Relaxed structures: FePtPdNi

A uniaxial stress strained FePtPdNi along [010]. Positive strain is tensile. Indices refer to the conventional cell of the ordered crystal (Pmmm). On the tetragonal axes of the simpler crystal in which Fe and Ni aren't told apart, [010] is of the type <100>. The atoms and the rest of the lattice relaxed, so that the only stress is the imposed one.

FePtPdNi (Pmmm), -1% uniaxial strain along [010], spin-polarized, relaxed in PBEsol (GPAW):
{"group": "Pmmm", "cell": {"a": 3.645, "b": 3.758, "c": 3.822}, "sites": [["Fe", "1a", 0, 0, 0], ["Ni", "1g", 0, 0.5, 0.5], ["Pd", "1d", 0.5, 0, 0.5], ["Pt", "1f", 0.5, 0.5, 0]]}

FePtPdNi (Pmmm), +1% uniaxial strain along [010], spin-polarized, relaxed in PBEsol (GPAW):
{"group": "Pmmm", "cell": {"a": 3.612, "b": 3.799, "c": 3.834}, "sites": [["Fe", "1a", 0, 0, 0], ["Ni", "1g", 0, 0.5, 0.5], ["Pd", "1f", 0.5, 0.5, 0], ["Pt", "1d", 0.5, 0, 0.5]]}

FePtPdNi (Pmmm), +2% uniaxial strain along [010], spin-polarized, relaxed in PBEsol (GPAW):
{"group": "Pmmm", "cell": {"a": 3.597, "b": 3.788, "c": 3.872}, "sites": [["Fe", "1a", 0, 0, 0], ["Ni", "1g", 0, 0.5, 0.5], ["Pd", "1f", 0.5, 0.5, 0], ["Pt", "1d", 0.5, 0, 0.5]]}

FePtPdNi (Pmmm), +2% uniaxial strain along [010], other dimensions held, spin-polarized, relaxed in PBEsol (GPAW):
{"group": "Pmmm", "cell": {"a": 3.628, "b": 3.81, "c": 3.872}, "sites": [["Fe", "1a", 0, 0, 0], ["Ni", "1g", 0, 0.5, 0.5], ["Pd", "1f", 0.5, 0.5, 0], ["Pt", "1d", 0.5, 0, 0.5]]}
